Computed properties of LuAlTa2O8 (Imm2)

This crystal was derived from ScAlTa2O8 (Imm2; itself made from AlTaO4 by substitution) by replacing Sc by Lu.

How was it computed?
Structure relaxed by r2SCAN in our DFT code. Relaxed separately: the hybrid HSE06 (our DFT code).

Computing times, on virtual CPUs of a shared AMD EPYC server
Method | k-points | One run
r2SCAN (our DFT code) | 6×6×6 | 97 s on 1 CPU
r2SCAN+D3(BJ) (our DFT code) | 6×6×6 | 52 s on 1 CPU
TASK (VASP) | 6×6×6 | not given
CAM-B3LYP (VASP) | 3×3×3 | not given
HSE06 (our DFT code) | 3×3×3 | 62 s on 1 CPU
One run is the wall time to compute the 12-atom cell from scratch, at fixed geometry with those k-points, plus any analysis of its bands, orbitals and charges, which differs between methods. Semilocal runs correct the energies, forces and stresses of HSE06 (our DFT code) for a coarse k-mesh, and a single run's time leaves them out.

For the thermal conductivity, force constants were fitted to randomly displaced supercells, with k-meshes of their own, for the phonons' Boltzmann equation with three-phonon, four-phonon and isotope scattering. The crystal is perfect, ordered and at its 0 K volume, and conduction and scattering by electrons are left out. With r2SCAN or PBEsol, half of about 90 measured crystals came within a fifth and nine in ten within a factor of 2, not counting the softest and most anharmonic, for which no value is given. Heat that tunnels between modes is added, by Wigner's formula. Where vibrations are sensitive to thermal motion, as here, PBEsol has typically come out a sixth too low. A random alloy can conduct several times less than an ordered one, and tens of times less if its masses differ widely. The HSE06 k-mesh is coarse, which can put its gap about 0.05 eV off.

Where are the atoms?
The crystal is orthorhombic (Imm2). Its primitive cell in fractional coordinates:
a, b, c = 5.65, 5.65, 5.65 Å; α, β, γ = 107.08°, 108.17°, 113.23°
O 0.4722 0.7701 0.7021
O 0.9345 0.2254 0.7091
O 0.4942 0.3024 0.8082
O 0.0008 0.8186 0.8179
O 0.4942 0.6859 0.1918
O 0.0008 0.1829 0.1821
O 0.5163 0.2254 0.2909
O 0.0681 0.7701 0.2979
Al 0.2455 0.2455 0
Lu 0.0004 0.5004 0.5
Ta 0.7624 0.7624 0
Ta 0.5108 0.0108 0.5

What does the calculation predict?
Method | Band gap (eV) | Formation energy (eV/atom) | Volume per atom (Å³) | Mean lattice thermal conductivity at 300 K (W/(m K))
r2SCAN | 3.39 | −3.261 | 11.53 | 4.53
HSE06 | 4.50 | −3.095 | 11.54 | n/a

In r2SCAN the gap is direct; the valence edge is mainly O p; the conduction edge is mainly Ta d. CAM-B3LYP typically makes a semiconductor's gap 2.5 eV too wide. The hybrid CAM-B3LYP in the program VASP disagrees on the band gap, giving 7.61 eV.

What is known of its stability?
At 0 K, r2SCAN finds no imaginary vibration at the zone centre, though the machine-learned potential PET-OMat-S finds a vibration that is very soft or unstable.